Relaxed structures: SrZrTe6

Biaxial strain was applied to a sheet of SrZrTe6 in its plane. Positive strain is tensile. Only the atoms relaxed in the strained cells.

A sheet of SrZrTe6, relaxed in PBEsol (VASP):
8
Lattice="4.2976 0 0 0 4.2976 0 0 0 22.1984" pbc="T T F"
Te 2.149 0 6.533
Te 0 2.149 6.533
Sr 0 0 9.254
Te 2.149 2.149 10.524
Te 0 0 12.548
Zr 2.149 2.149 13.477
Te 2.149 0 15.676
Te 0 2.149 15.676

A sheet of SrZrTe6, -0.75% biaxial strain in its plane, relaxed in PBEsol (VASP):
8
Lattice="4.2655 0 0 0 4.2655 0 0 0 22.1984" pbc="T T F"
Te 2.133 0 6.512
Te 0 2.133 6.512
Sr 0 0 9.243
Te 2.133 2.133 10.526
Te 0 0 12.548
Zr 2.133 2.133 13.487
Te 2.133 0 15.698
Te 0 2.133 15.698

A sheet of SrZrTe6, +0.75% biaxial strain in its plane, relaxed in PBEsol (VASP):
8
Lattice="4.3299 0 0 0 4.3299 0 0 0 22.1984" pbc="T T F"
Te 2.165 0 6.553
Te 0 2.165 6.553
Sr 0 0 9.262
Te 2.165 2.165 10.522
Te 0 0 12.549
Zr 2.165 2.165 13.47
Te 2.165 0 15.657
Te 0 2.165 15.657

A sheet of SrZrTe6, +1.5% biaxial strain in its plane, relaxed in PBEsol (VASP):
8
Lattice="4.3622 0 0 0 4.3622 0 0 0 22.1984" pbc="T T F"
Te 2.181 0 6.573
Te 0 2.181 6.573
Sr 0 0 9.273
Te 2.181 2.181 10.521
Te 0 0 12.551
Zr 2.181 2.181 13.462
Te 2.181 0 15.634
Te 0 2.181 15.634
